Relaxed structures: BiSe

In BiSe, one Se atom in 18 (site 1 of 3) was replaced by N, Cl or Te. All runs used one cell of 36 atoms, in which the atoms and the lattice relaxed.

N substituting for Se (site 1 of 3) in BiSe (P-3m1), 1 in 18, spin-polarized, relaxed in PBE+D3(BJ) (VASP):
{"group": "P31m", "cell": {"a": 7.189, "c": 22.858}, "sites": [["Bi", "1a", 0, 0, 0.1187], ["Bi", "1a", 0, 0, 0.8748], ["Bi", "2b", "1/3", "2/3", 0.1187], ["Bi", "2b", "1/3", "2/3", 0.8769], ["Bi", "3c", 0, 0.2929, 0.7079], ["Bi", "3c", 0, 0.3449, 0.4638], ["Bi", "3c", 0, 0.6674, 0.2856], ["Bi", "3c", 0, 0.6773, 0.5465], ["N", "1a", 0, 0, 0.6692], ["Se", "1a", 0, 0, 0.3563], ["Se", "2b", "1/3", "2/3", 0.3561], ["Se", "2b", "1/3", "2/3", 0.6423], ["Se", "3c", 0, 0.3312, 0.9458], ["Se", "3c", 0, 0.3337, 0.204], ["Se", "3c", 0, 0.6584, 0.7937], ["Se", "3c", 0, 0.6669, 0.0505]]}

Cl substituting for Se (site 1 of 3) in BiSe (P-3m1), 1 in 18, relaxed in PBE+D3(BJ) (VASP):
{"group": "P31m", "cell": {"a": 7.343, "c": 22.525}, "sites": [["Bi", "1a", 0, 0, 0.1209], ["Bi", "1a", 0, 0, 0.8831], ["Bi", "2b", "1/3", "2/3", 0.1209], ["Bi", "2b", "1/3", "2/3", 0.8798], ["Bi", "3c", 0, 0.3346, 0.4596], ["Bi", "3c", 0, 0.3489, 0.7155], ["Bi", "3c", 0, 0.6668, 0.5383], ["Bi", "3c", 0, 0.667, 0.2858], ["Cl", "1a", 0, 0, 0.6498], ["Se", "1a", 0, 0, 0.3545], ["Se", "2b", "1/3", "2/3", 0.3547], ["Se", "2b", "1/3", "2/3", 0.6444], ["Se", "3c", 0, 0.3315, 0.9471], ["Se", "3c", 0, 0.3336, 0.204], ["Se", "3c", 0, 0.6595, 0.7936], ["Se", "3c", 0, 0.6667, 0.0534]]}

Te substituting for Se (site 1 of 3) in BiSe (P-3m1), 1 in 18, relaxed in PBE+D3(BJ) (VASP):
{"group": "P31m", "cell": {"a": 7.317, "c": 22.755}, "sites": [["Bi", "1a", 0, 0, 0.1204], ["Bi", "1a", 0, 0, 0.8817], ["Bi", "2b", "1/3", "2/3", 0.1204], ["Bi", "2b", "1/3", "2/3", 0.8816], ["Bi", "3c", 0, 0.3279, 0.4571], ["Bi", "3c", 0, 0.3409, 0.7177], ["Bi", "3c", 0, 0.6598, 0.5362], ["Bi", "3c", 0, 0.666, 0.2843], ["Se", "1a", 0, 0, 0.3529], ["Se", "2b", "1/3", "2/3", 0.3533], ["Se", "2b", "1/3", "2/3", 0.6476], ["Se", "3c", 0, 0.333, 0.2038], ["Se", "3c", 0, 0.3349, 0.9484], ["Se", "3c", 0, 0.6666, 0.0537], ["Se", "3c", 0, 0.6715, 0.7986], ["Te", "1a", 0, 0, 0.6401]]}
